Relaxed structures: In4GaP2As3

Films of In4GaP2As3 with (100) faces were cut to different thicknesses. Each has the bulk's composition, and bare surfaces. Indices refer to the conventional cell of the ordered crystal (Imm2). On the tetragonal axes of the simpler crystal in which P and As aren't told apart, (100) is of the type {100}. The in-plane lattice was held at the bulk's, and all atoms relaxed.

In4GaP2As3 (Imm2), relaxed in PBE (VASP):
{"group": "Imm2", "cell": {"a": 4.249, "b": 4.25, "c": 30.068}, "sites": [["As", "2a", 0, 0, 0.1941], ["As", "2a", 0, 0, 0.6029], ["As", "2a", 0, 0, 0.8002], ["Ga", "2b", 0, 0.5, 0.1485], ["In", "2b", 0, 0.5, 0.353], ["In", "2b", 0, 0.5, 0.5497], ["In", "2b", 0, 0.5, 0.7474], ["In", "2b", 0, 0.5, 0.9514], ["P", "2a", 0, 0, 0.0006], ["P", "2a", 0, 0, 0.4022]]}

The (100) surface of In4GaP2As3 (Imm2), 4.2 Å film, relaxed in PBE (VASP):
20
Lattice="4.2496 0 0 0 30.0683 0 0 0 15.1243" pbc="T T F"
As 2.125 26.98 6.02
As 2.125 21.435 6.06
As 2.125 9.455 6.213
P 2.125 3.319 6.476
P 2.125 15.078 6.52
In 0 28.168 7.021
In 0 22.517 7.183
Ga 0 10.351 7.261
In 0 4.346 7.443
In 0 16.209 7.352
In 2.125 19.38 7.681
In 2.125 1.175 7.772
In 2.125 7.483 7.941
Ga 2.125 25.386 7.863
In 2.125 13.134 8.103
P 0 0.044 8.604
P 0 18.354 8.648
As 0 24.49 8.912
As 0 6.401 9.065
As 0 11.946 9.104

The (100) surface of In4GaP2As3 (Imm2), 6.4 Å film, relaxed in PBE (VASP):
30
Lattice="4.2496 0 0 0 30.0683 0 0 0 17.2486" pbc="T T F"
As 2.125 9.193 6.238
As 2.125 20.992 6.182
P 2.125 2.915 6.297
P 2.125 15.041 6.297
As 2.125 26.898 6.31
In 0 4.213 6.846
In 0 22.391 6.836
Ga 0 10.356 6.916
In 0 16.329 6.872
In 0 28.328 6.885
P 0 0.17 8.624
In 2.125 1.692 8.624
As 0 6.226 8.624
In 2.125 7.878 8.624
As 0 12.17 8.624
In 2.125 13.82 8.624
P 0 18.234 8.624
In 2.125 19.768 8.624
As 0 24.393 8.624
Ga 2.125 25.845 8.624
Ga 0 10.356 10.333
In 0 4.213 10.403
In 0 16.329 10.376
In 0 22.391 10.413
In 0 28.328 10.363
As 2.125 26.898 10.939
P 2.125 2.915 10.952
As 2.125 9.193 11.01
P 2.125 15.041 10.951
As 2.125 20.992 11.067

The (100) surface of In4GaP2As3 (Imm2), 8.5 Å film, relaxed in PBE (VASP):
40
Lattice="4.2496 0 0 0 30.0683 0 0 0 19.3729" pbc="T T F"
As 2.125 9.24 6.177
As 2.125 20.99 6.17
P 2.125 2.904 6.25
P 2.125 15.04 6.301
As 2.125 26.912 6.316
In 0 4.153 6.91
Ga 0 10.318 6.991
In 0 16.257 7.027
In 0 22.321 6.974
In 0 28.265 7.068
In 2.125 7.76 8.422
In 2.125 1.613 8.488
In 2.125 13.669 8.488
In 2.125 19.647 8.492
Ga 2.125 25.714 8.506
As 0 6.16 8.623
P 0 0.134 8.709
As 0 12.069 8.731
P 0 18.161 8.72
As 0 24.322 8.696
As 2.125 27.103 10.642
P 2.125 3.127 10.653
As 2.125 9.288 10.677
P 2.125 15.169 10.664
As 2.125 21.194 10.75
In 0 4.613 10.88
Ga 0 10.679 10.867
In 0 16.647 10.885
In 0 28.703 10.885
In 0 22.794 10.951
In 2.125 1.223 12.346
In 2.125 13.231 12.304
In 2.125 7.287 12.399
Ga 2.125 25.352 12.382
In 2.125 19.187 12.462
P 0 0.006 13.072
As 0 11.878 13.057
P 0 17.938 13.123
As 0 5.955 13.203
As 0 24.274 13.196
